Computed properties of Rb2SiH5F (I4mm)

The starting structure is a calculated one from the Alexandria database (agm005167846).

VASP relaxed the cell in HSE06, with PBE PAW potentials (H, F, Si, Rb_sv), a 520 eV cutoff, Gaussian smearing of 0.02 eV, 25% exact exchange screened at 0.2 1/Å, Pulay mixing, and energies, forces and stresses corrected to twice the k-points along each axis by r2SCAN's change. A copy was also relaxed with r2SCAN (VASP) and the machine-learned potential PET-MAD-S 1.6+D3(BJ).

Computing times, on virtual CPUs of a shared Intel Xeon server
Method | k-points | One run
HSE06 (VASP) | 3×3×3 | 5 min on 1 CPU
r2SCAN (VASP) | 7×7×7 | 5.2 min on 2 CPUs
revTPSS (VASP) | 7×7×7 | 12 min on 1 CPU
HSEsol (VASP) | 4×4×4 | 4.5 min on 6 CPUs
PET-MAD-S 1.6+D3(BJ) | n/a | under 1 s on 1 CPU
One run is the wall time to compute the 9-atom cell from scratch, at fixed geometry with those k-points, plus any analysis of its bands, orbitals and charges, which differs between methods. Semilocal runs correct the energies, forces and stresses of HSE06 (VASP) for a coarse k-mesh, and a single run's time leaves them out.

The HSE06 k-mesh is coarse, which can put its gap about 0.05 eV off.

The crystal is tetragonal (I4mm). Its primitive cell in extended XYZ format, in Å:
9
Lattice="-2.9001 2.9001 4.1758 2.9001 -2.9001 4.1758 2.9001 2.9001 -4.1758" pbc="T T T"
H 0 0 0.415
H 1.123 1.123 2.021
H -1.123 1.123 2.021
H 1.778 1.778 -2.155
H 1.123 -1.123 2.021
F 0 0 3.783
Si 0 0 1.997
Rb 0 2.9 0.003
Rb 2.9 0 0.003

At 0 K, PBEsol in the program VASP finds no imaginary vibration at the zone centre.

Property | HSE06 | r2SCAN | PET-MAD-S 1.6+D3(BJ)
Band gap (eV) | 3.86 | 3.30 | n/a
Formation energy (eV/atom) | −0.725 | −0.791 | −0.779
Volume per atom (Å³) | 15.61 | 15.20 | 14.91
Bulk modulus (GPa) | n/a | n/a | 20
Harmonic-mean electron mass (m_e) | n/a | 0.568 | n/a

In HSE06 the gap is indirect. Local-orbital LDA in the program SIESTA disagrees on the volume per atom, giving 13.57 Å³. LDA in the program GPAW disagrees on the band gap, giving 2.30 eV.